Relaxed structures: HfZrCu2Sn4

One point defect at a time was put into HfZrCu2Sn4: Zr-on-Cu antisite; Zr vacancy; Cu interstitial. The perfect cell has 32 atoms. Its lattice was held, and the atoms relaxed.

HfZrCu2Sn4 (P4mm), relaxed in r2SCAN+D3(BJ):
{"group": "P4mm", "cell": {"a": 4.136, "c": 9.132}, "sites": [["Cu", "2c", 0, 0.5, 0.7557], ["Hf", "1a", 0, 0, 0.999], ["Sn", "1a", 0, 0, 0.5814], ["Sn", "1b", 0.5, 0.5, 0.9283], ["Sn", "2c", 0, 0.5, 0.2509], ["Zr", "1b", 0.5, 0.5, 0.5035]]}

A neutral Zr-on-Cu antisite in HfZrCu2Sn4 (P4mm), 32-atom cell, relaxed in r2SCAN:
32
Lattice="0 8.3181 0 -8.3181 0 0 4.159 4.159 9.198" pbc="T T T"
Sn -6.239 2.182 0.495
Sn -6.239 6.136 0.495
Sn -2.08 2.07 0.715
Sn -2.08 6.248 0.715
Cu -4.219 2.023 2.248
Cu 0.06 2.023 2.248
Cu -6.239 4.159 2.207
Cu -2.08 4.159 2.249
Cu -4.219 6.295 2.248
Cu 0.06 6.295 2.248
Zr -6.239 8.318 2.263
Cu -2.08 8.318 2.275
Sn -4.175 4.159 3.799
Sn 0.016 4.159 3.799
Sn -4.045 8.318 4.017
Sn -0.114 8.318 4.017
Zr -2.08 2.137 4.592
Zr 2.08 2.107 4.61
Zr -2.08 6.181 4.592
Zr 2.08 6.211 4.61
Sn -2.08 4.159 6.855
Sn 2.08 4.159 6.894
Sn -4.15 6.246 6.892
Sn -0.009 6.246 6.892
Sn -2.08 8.318 6.879
Sn 2.08 8.318 6.921
Sn -4.15 10.39 6.892
Sn -0.009 10.39 6.892
Hf 0.027 4.159 9.162
Hf 4.132 4.159 9.162
Hf 0.058 8.318 9.175
Hf 4.101 8.318 9.175

A neutral Zr-on-Cu antisite in HfZrCu2Sn4 (P4mm), 32-atom cell, relaxed in PBEsol:
32
Lattice="0 8.2701 0 -8.2701 0 0 4.135 4.135 9.0753" pbc="T T T"
Sn -6.203 2.166 0.467
Sn -6.203 6.104 0.467
Sn -2.068 2.054 0.682
Sn -2.068 6.216 0.682
Cu -4.194 2.012 2.222
Cu 0.059 2.012 2.222
Cu -6.203 4.135 2.182
Cu -2.068 4.135 2.222
Cu -4.194 6.258 2.222
Cu 0.059 6.258 2.222
Zr -6.203 8.27 2.234
Cu -2.068 8.27 2.249
Sn -4.154 4.135 3.777
Sn 0.019 4.135 3.777
Sn -4.026 8.27 3.99
Sn -0.109 8.27 3.99
Zr -2.068 2.126 4.512
Zr 2.068 2.089 4.537
Zr -2.068 6.144 4.512
Zr 2.068 6.181 4.537
Sn -2.068 4.135 6.757
Sn 2.068 4.135 6.799
Sn -4.126 6.21 6.795
Sn -0.009 6.21 6.795
Sn -2.068 8.27 6.783
Sn 2.068 8.27 6.826
Sn -4.126 10.33 6.795
Sn -0.009 10.33 6.795
Hf 0.02 4.135 9.05
Hf 4.115 4.135 9.05
Hf 0.059 8.27 9.067
Hf 4.076 8.27 9.067

A neutral Zr vacancy in HfZrCu2Sn4 (P4mm), 32-atom cell, relaxed in r2SCAN:
{"group": "I4mm", "cell": {"a": 8.318, "c": 18.396}, "sites": [["Cu", "8d", 0, 0.2605, 0.8739], ["Cu", "8d", 0, 0.2633, 0.3705], ["Hf", "8c", 0.2498, 0.2498, 0.2519], ["Sn", "2a", 0, 0, 0.2896], ["Sn", "2a", 0, 0, 0.7947], ["Sn", "4b", 0, 0.5, 0.2789], ["Sn", "8c", 0.2432, 0.2432, 0.4596], ["Sn", "8d", 0, 0.2486, 0.1251], ["Sn", "8d", 0, 0.2496, 0.6228], ["Zr", "2a", 0, 0, 0.9959], ["Zr", "4b", 0, 0.5, 0.4991]]}

A neutral Zr vacancy in HfZrCu2Sn4 (P4mm), 32-atom cell, relaxed in PBEsol:
{"group": "I4mm", "cell": {"a": 8.27, "c": 18.151}, "sites": [["Cu", "8d", 0, 0.2609, 0.8744], ["Cu", "8d", 0, 0.2635, 0.3704], ["Hf", "8c", 0.2498, 0.2498, 0.7523], ["Sn", "2a", 0, 0, 0.2884], ["Sn", "2a", 0, 0, 0.7936], ["Sn", "4b", 0, 0.5, 0.2773], ["Sn", "8c", 0.2422, 0.2422, 0.4617], ["Sn", "8d", 0, 0.2485, 0.1246], ["Sn", "8d", 0, 0.2495, 0.6223], ["Zr", "2a", 0, 0, 0.9949], ["Zr", "4b", 0, 0.5, 0.4983]]}

A neutral Cu interstitial in HfZrCu2Sn4 (P4mm), 32-atom cell, relaxed in r2SCAN:
{"group": "I4mm", "cell": {"a": 8.318, "c": 18.396}, "sites": [["Cu", "2a", 0, 0, 0.3063], ["Cu", "8d", 0, 0.26, 0.6248], ["Cu", "8d", 0, 0.2844, 0.1213], ["Hf", "2a", 0, 0, 0.5017], ["Hf", "2a", 0, 0, 0.9988], ["Hf", "4b", 0, 0.5, 0.0009], ["Sn", "2a", 0, 0, 0.1735], ["Sn", "2a", 0, 0, 0.7055], ["Sn", "4b", 0, 0.5, 0.221], ["Sn", "8c", 0.2493, 0.2493, 0.5382], ["Sn", "8d", 0, 0.247, 0.8742], ["Sn", "8d", 0, 0.26, 0.3804], ["Zr", "8c", 0.2471, 0.2471, 0.249]]}

A neutral Cu interstitial in HfZrCu2Sn4 (P4mm), 32-atom cell, relaxed in PBEsol:
{"group": "I4mm", "cell": {"a": 8.27, "c": 18.151}, "sites": [["Cu", "2a", 0, 0, 0.3059], ["Cu", "8d", 0, 0.2596, 0.6252], ["Cu", "8d", 0, 0.2862, 0.1216], ["Hf", "2a", 0, 0, 0.5027], ["Hf", "2a", 0, 0, 0.999], ["Hf", "4b", 0, 0.5, 0.001], ["Sn", "2a", 0, 0, 0.172], ["Sn", "2a", 0, 0, 0.7073], ["Sn", "4b", 0, 0.5, 0.2231], ["Sn", "8c", 0.2495, 0.2495, 0.5371], ["Sn", "8d", 0, 0.2469, 0.8739], ["Sn", "8d", 0, 0.2599, 0.3804], ["Zr", "8c", 0.2463, 0.2463, 0.2483]]}

A neutral Cu interstitial in HfZrCu2Sn4 (P4mm), 32-atom cell, relaxed in r2SCAN+D3(BJ):
{"group": "I4mm", "cell": {"a": 8.272, "c": 18.263}, "sites": [["Cu", "2a", 0, 0, 0.3063], ["Cu", "8d", 0, 0.2592, 0.6249], ["Cu", "8d", 0, 0.2846, 0.1213], ["Hf", "2a", 0, 0, 0.5018], ["Hf", "2a", 0, 0, 0.9989], ["Hf", "4b", 0, 0.5, 0.0008], ["Sn", "2a", 0, 0, 0.1732], ["Sn", "2a", 0, 0, 0.7065], ["Sn", "4b", 0, 0.5, 0.2214], ["Sn", "8c", 0.2493, 0.2493, 0.5378], ["Sn", "8d", 0, 0.247, 0.8742], ["Sn", "8d", 0, 0.2601, 0.3803], ["Zr", "8c", 0.2469, 0.2469, 0.2488]]}
